Relaxed structures: C11H17NO3

A uniaxial stress strained C11H17NO3 along [001]. Positive strain is tensile. The atoms and the rest of the lattice relaxed, so that the only stress is the imposed one.

C11H17NO3 (P1), -0.75% uniaxial strain along [001], relaxed in rVV10:
32
Lattice="-0.9989 5.6527 -0.1112 -1.9668 -2.2473 5.6898 8.2721 0.0206 0.0199" pbc="T T T"
C 5.841 2.647 0.123
H 5.433 5.351 0.332
C 6.901 3.742 0.35
H 0.271 2.35 0.769
H 5.27 2.475 1.047
C 6.241 4.977 0.973
H -0.309 0.117 1.211
C -0.282 3.164 1.254
H 0.434 3.945 1.543
H 2.808 2.026 1.725
H 4.527 0.092 1.905
H 5.82 4.714 1.952
H -0.736 2.77 2.175
H 1.62 0.94 2.491
H 3.285 -0.902 2.696
C 2.402 1.686 2.684
C 4.091 -0.18 2.875
H 1.957 2.537 3.208
H 4.868 -0.678 3.468
C 3.504 1.075 3.532
O 4.501 2.12 3.678
H 6.085 0.891 4.305
N -0.978 -1.459 4.54
H 0.434 0.202 4.581
C 5.536 1.795 4.627
C -1.771 2.917 4.608
C 0.283 -0.867 4.671
O 2.909 0.785 4.812
C 1.202 -1.83 4.937
O -0.452 2.604 4.856
H 2.267 -1.847 5.122
H 4.371 -0.541 5.523

C11H17NO3 (P1), +0.75% uniaxial strain along [001], relaxed in rVV10:
32
Lattice="-1.0336 5.6232 -0.1104 -1.9905 -2.2274 5.6673 8.397 -0.0079 0.0179" pbc="T T T"
C 5.94 2.587 0.117
H 5.511 5.281 0.342
C 6.992 3.687 0.354
H 0.244 2.326 0.773
H 5.371 2.407 1.041
C 6.321 4.913 0.983
H -0.324 0.115 1.226
C -0.311 3.14 1.258
H 0.405 3.923 1.545
H 2.858 2.03 1.718
H 4.594 0.097 1.874
H 5.9 4.646 1.961
H -0.761 2.747 2.18
H 1.676 0.935 2.481
H 3.348 -0.906 2.648
C 2.459 1.679 2.677
C 4.155 -0.187 2.838
H 2.018 2.524 3.215
H 4.929 -0.694 3.427
C 3.567 1.06 3.512
O 4.564 2.104 3.666
H 6.148 0.866 4.284
N -0.989 -1.428 4.535
H 0.43 0.225 4.572
C 5.602 1.77 4.611
C -1.823 2.915 4.591
C 0.275 -0.844 4.658
O 2.978 0.754 4.792
O -0.503 2.594 4.83
C 1.193 -1.815 4.906
H 2.259 -1.838 5.08
H 4.451 -0.577 5.489

C11H17NO3 (P1), +1.5% uniaxial strain along [001], relaxed in rVV10:
32
Lattice="-1.0522 5.6098 -0.114 -2.0039 -2.2216 5.6632 8.4594 -0.0246 0.0141" pbc="T T T"
C 5.988 2.558 0.112
H 5.553 5.252 0.338
C 7.038 3.66 0.351
H 0.231 2.321 0.771
H 5.42 2.372 1.035
C 6.364 4.885 0.979
H -0.328 0.12 1.23
C -0.326 3.131 1.258
H 0.385 3.917 1.547
H 2.878 2.025 1.72
H 4.624 0.092 1.858
H 5.943 4.614 1.956
H -0.775 2.735 2.179
H 1.701 0.924 2.481
H 3.378 -0.915 2.626
C 2.484 1.667 2.678
C 4.185 -0.197 2.821
H 2.044 2.509 3.222
H 4.959 -0.707 3.406
C 3.596 1.044 3.505
O 4.593 2.089 3.662
H 6.18 0.848 4.272
N -0.997 -1.418 4.538
H 0.427 0.232 4.57
C 5.634 1.75 4.603
C -1.852 2.912 4.588
C 0.27 -0.837 4.656
O 3.01 0.727 4.783
O -0.532 2.587 4.817
C 1.185 -1.809 4.898
H 2.252 -1.834 5.065
H 4.487 -0.597 5.472

C11H17NO3 (P1), +1.5% uniaxial strain along [001], other dimensions held, relaxed in rVV10:
32
Lattice="-1.0328 5.6367 -0.0882 -2.017 -2.2149 5.689 8.4598 0.0046 0.0063" pbc="T T T"
C 5.999 2.601 0.115
H 5.571 5.302 0.342
C 7.049 3.704 0.357
H 0.237 2.33 0.791
H 5.428 2.418 1.037
C 6.377 4.929 0.985
H -0.332 0.104 1.226
C -0.318 3.144 1.275
H 0.397 3.927 1.562
H 2.887 2.063 1.739
H 4.63 0.137 1.888
H 5.949 4.658 1.959
H -0.771 2.752 2.197
H 1.705 0.973 2.51
H 3.384 -0.87 2.659
C 2.492 1.714 2.701
C 4.191 -0.151 2.852
H 2.056 2.562 3.239
H 4.966 -0.659 3.438
C 3.601 1.092 3.532
O 4.597 2.136 3.692
H 6.183 0.899 4.307
N -1.014 -1.422 4.556
H 0.411 0.228 4.594
C 5.636 1.801 4.636
C -1.851 2.934 4.631
C 0.253 -0.841 4.678
O 3.011 0.776 4.809
C 1.168 -1.814 4.92
O -0.53 2.609 4.86
H 2.235 -1.839 5.089
H 4.486 -0.547 5.506
